Relaxed structures: Ti3In

In Ti3In, one In atom in 8 was replaced by Mg or Cd. All runs used one cell of 32 atoms, in which the atoms and the lattice relaxed.

Ti3In (Pm-3n), relaxed in HSE06:
{"group": "Pm-3n", "cell": {"a": 5.225}, "sites": [["In", "2a", 0, 0, 0], ["Ti", "6d", 0, 0.25, 0.5]]}

Mg substituting for In in Ti3In (Pm-3n), 1 in 8, relaxed in r2SCAN:
{"group": "Im-3", "cell": {"a": 10.468}, "sites": [["In", "6b", 0, 0, 0.5], ["In", "8c", 0.25, 0.25, 0.25], ["Mg", "2a", 0, 0, 0], ["Ti", "24g", 0, 0.1249, 0.2502], ["Ti", "24g", 0, 0.3749, 0.2504]]}

Mg substituting for In in Ti3In (Pm-3n), 1 in 8, relaxed in PBEsol:
{"group": "Im-3", "cell": {"a": 10.36}, "sites": [["In", "6b", 0, 0, 0.5], ["In", "8c", 0.25, 0.25, 0.25], ["Mg", "2a", 0, 0, 0], ["Ti", "24g", 0, 0.1249, 0.2502], ["Ti", "24g", 0, 0.3749, 0.2505]]}

Mg substituting for In in Ti3In (Pm-3n), 1 in 8, relaxed in r2SCAN+SOC:
{"group": "Im-3", "cell": {"a": 10.467}, "sites": [["In", "6b", 0, 0, 0.5], ["In", "8c", 0.25, 0.25, 0.25], ["Mg", "2a", 0, 0, 0], ["Ti", "24g", 0, 0.1249, 0.2502], ["Ti", "24g", 0, 0.3749, 0.2504]]}

Mg substituting for In in Ti3In (Pm-3n), 1 in 8, relaxed in HSE06:
{"group": "Im-3", "cell": {"a": 10.451}, "sites": [["In", "6b", 0, 0, 0.5], ["In", "8c", 0.25, 0.25, 0.25], ["Mg", "2a", 0, 0, 0], ["Ti", "24g", 0, 0.1247, 0.2505], ["Ti", "24g", 0, 0.3747, 0.2503]]}

Cd substituting for In in Ti3In (Pm-3n), 1 in 8, relaxed in r2SCAN:
{"group": "Im-3", "cell": {"a": 10.456}, "sites": [["Cd", "2a", 0, 0, 0], ["In", "6b", 0, 0, 0.5], ["In", "8c", 0.25, 0.25, 0.25], ["Ti", "24g", 0, 0.1243, 0.2491], ["Ti", "24g", 0, 0.3746, 0.25]]}

Cd substituting for In in Ti3In (Pm-3n), 1 in 8, relaxed in PBEsol:
{"group": "Im-3", "cell": {"a": 10.349}, "sites": [["Cd", "2a", 0, 0, 0], ["In", "6b", 0, 0, 0.5], ["In", "8c", 0.25, 0.25, 0.25], ["Ti", "24g", 0, 0.1243, 0.249], ["Ti", "24g", 0, 0.3747, 0.25]]}

Cd substituting for In in Ti3In (Pm-3n), 1 in 8, relaxed in r2SCAN+SOC:
{"group": "Im-3", "cell": {"a": 10.455}, "sites": [["Cd", "2a", 0, 0, 0], ["In", "6b", 0, 0, 0.5], ["In", "8c", 0.25, 0.25, 0.25], ["Ti", "24g", 0, 0.1243, 0.2491], ["Ti", "24g", 0, 0.3746, 0.25]]}

Cd substituting for In in Ti3In (Pm-3n), 1 in 8, relaxed in HSE06:
{"group": "Im-3", "cell": {"a": 10.44}, "sites": [["Cd", "2a", 0, 0, 0], ["In", "6b", 0, 0, 0.5], ["In", "8c", 0.25, 0.25, 0.25], ["Ti", "24g", 0, 0.1239, 0.2499], ["Ti", "24g", 0, 0.3742, 0.25]]}
